Ca2Si3GeO10 (P-1)

Ca2Si3GeO10 was derived from CaGe2O5 (C2/c) by replacing 75% of the Ge by Si in an ordered pattern.

Our DFT code relaxed the cell in r2SCAN, with our DFT code's soft PAW datasets, plane waves to 500 eV, Gaussian smearing of 0.02 eV. That geometry also served for the hybrid HSE06 (our DFT code). A copy was also relaxed with PBEsol (our DFT code).

Computing times, on virtual CPUs of a shared AMD EPYC server
Method | k-points | One run
r2SCAN (our DFT code) | 5×5×4 | 1.9 min on 1 CPU
PBEsol (our DFT code) | 5×5×4 | 66 s on 1 CPU
TM (VASP) | 5×5×4 | not given
r2SCAN+rVV10 (our DFT code) | 5×5×4 | 64 s on 1 CPU
HISS (our DFT code) | 3×3×2 | 69 s on 1 CPU
HSE06 (our DFT code) | 3×3×2 | 57 s on 1 CPU
HSE06+BSE (VASP) | 4×4×4 | not given
One run is the wall time to compute the 16-atom cell from scratch, at fixed geometry with those k-points, plus any analysis of its bands, orbitals and charges, which differs between methods. The time of a method with +BSE in its name includes its semilocal bands and screening, but not the run whose gap it borrows.

data_Ca2Si3GeO10
_symmetry_space_group_name_H-M 'P-1'
_symmetry_Int_Tables_number 2
_cell_length_a 5.297
_cell_length_b 5.351
_cell_length_c 6.667
_cell_angle_alpha 103.68
_cell_angle_beta 104.08
_cell_angle_gamma 105.84
loop_
_atom_site_label
_atom_site_fract_x
_atom_site_fract_y
_atom_site_fract_z
O1 0.0687 0.9384 0.2439
O2 0.8902 0.2908 0.1043
O3 0.6866 0.1003 0.3886
O4 0.2435 0.3835 0.5901
O5 0.3631 0.2365 0.0826
Ca1 0.3234 0.6631 0.2526
Ge1 0 0 0.5
Si1 0 0 0
Si2 0.677 0.3074 0.2442

Property | r2SCAN | HSE06 | PBEsol
Band gap (eV) | 5.07 | 6.24 | 4.20
Formation energy (eV/atom) | −2.929 | n/a | −2.787
Volume per atom (Å³) | 10.43 | n/a | 10.45
Mean static permittivity | 10.1 | n/a | 10.8
Bulk modulus (GPa) | n/a | n/a | 155
Harmonic-mean electron mass (m_e) | 0.494 | n/a | 0.483

In r2SCAN the gap is indirect; the valence edge is mainly O p. Excitons were added by the Bethe-Salpeter equation (HSE06+BSE, in VASP), on PBEsol bands moved rigidly to the gap of HSE06. In tests, such excitons' binding energies lay up to 35% above those of published calculations. The ions are held still. In a polar crystal their screening weakens the real binding, at times severalfold if it is well under 1 eV. The equation's k-mesh and limited bands can put its refractive index 5% off, or 10% near the absorption edge. HSE06's gap is often 1 to 3 eV too narrow in a wide-gap crystal, and about 1 eV in a thin film, which puts the excitons too low by as much, and an index up to 15% too high. In HSE06+BSE, the lowest direct exciton's binding energy is 0.89 eV and the mean refractive index at 589 nm is 1.85. The binding energy counts from the smallest direct gap, and that exciton is dark or weak.

At 0 K, r2SCAN finds no imaginary vibration at the zone centre. Its r2SCAN energy of mixing from CaGe2O5 and CaSi2O5 in the C2/c structure is −19 meV/atom.